Relaxed structures: ZnSnAs2

The crystal structure of ZnSnAs2 was changed from I-42d to P-4m2 or R3m. The composition was held, and the atoms and the lattice relaxed within each structure's symmetry.

ZnSnAs2 (I-42d), relaxed in HSE12s (our DFT code):
{"group": "I-42d", "cell": {"a": 5.885, "c": 11.781}, "sites": [["As", "8d", 0.2318, 0.75, 0.125], ["Sn", "4b", 0, 0, 0.5], ["Zn", "4a", 0, 0, 0]]}

ZnSnAs2 (I-42d), relaxed in vdW-DF-C09 (SIESTA):
{"group": "I-42d", "cell": {"a": 5.875, "c": 11.836}, "sites": [["As", "8d", 0.2227, 0.75, 0.125], ["Sn", "4b", 0, 0, 0.5], ["Zn", "4a", 0, 0, 0]]}

ZnSnAs2 (P-4m2), relaxed in HSE12s (our DFT code):
{"group": "P-4m2", "cell": {"a": 4.167, "c": 5.863}, "sites": [["As", "2g", 0, 0.5, 0.2292], ["Sn", "1c", 0.5, 0.5, 0.5], ["Zn", "1a", 0, 0, 0]]}

ZnSnAs2 (P-4m2), relaxed in HSE06 (our DFT code):
{"group": "P-4m2", "cell": {"a": 4.17, "c": 5.859}, "sites": [["As", "2g", 0, 0.5, 0.228], ["Sn", "1c", 0.5, 0.5, 0.5], ["Zn", "1a", 0, 0, 0]]}

ZnSnAs2 (R3m), relaxed in HSE12s (our DFT code):
{"group": "R3m", "cell": {"a": 4.164, "c": 20.414}, "sites": [["As", "3a", 0, 0, 0.3562], ["As", "3a", 0, 0, 0.8713], ["Sn", "3a", 0, 0, 0.4815], ["Zn", "3a", 0, 0, 0.0001]]}

ZnSnAs2 (R3m), relaxed in HSE06 (our DFT code):
{"group": "R3m", "cell": {"a": 4.164, "c": 20.411}, "sites": [["As", "3a", 0, 0, 0.1284], ["As", "3a", 0, 0, 0.6442], ["Sn", "3a", 0, 0, 0.5186], ["Zn", "3a", 0, 0, 0.9998]]}

ZnSnAs2 (R3m), relaxed in vdW-DF-C09 (SIESTA):
{"group": "R3m", "cell": {"a": 4.173, "c": 20.276}, "sites": [["As", "3a", 0, 0, 0.353], ["As", "3a", 0, 0, 0.8738], ["Sn", "3a", 0, 0, 0.4813], ["Zn", "3a", 0, 0, 0.0009]]}
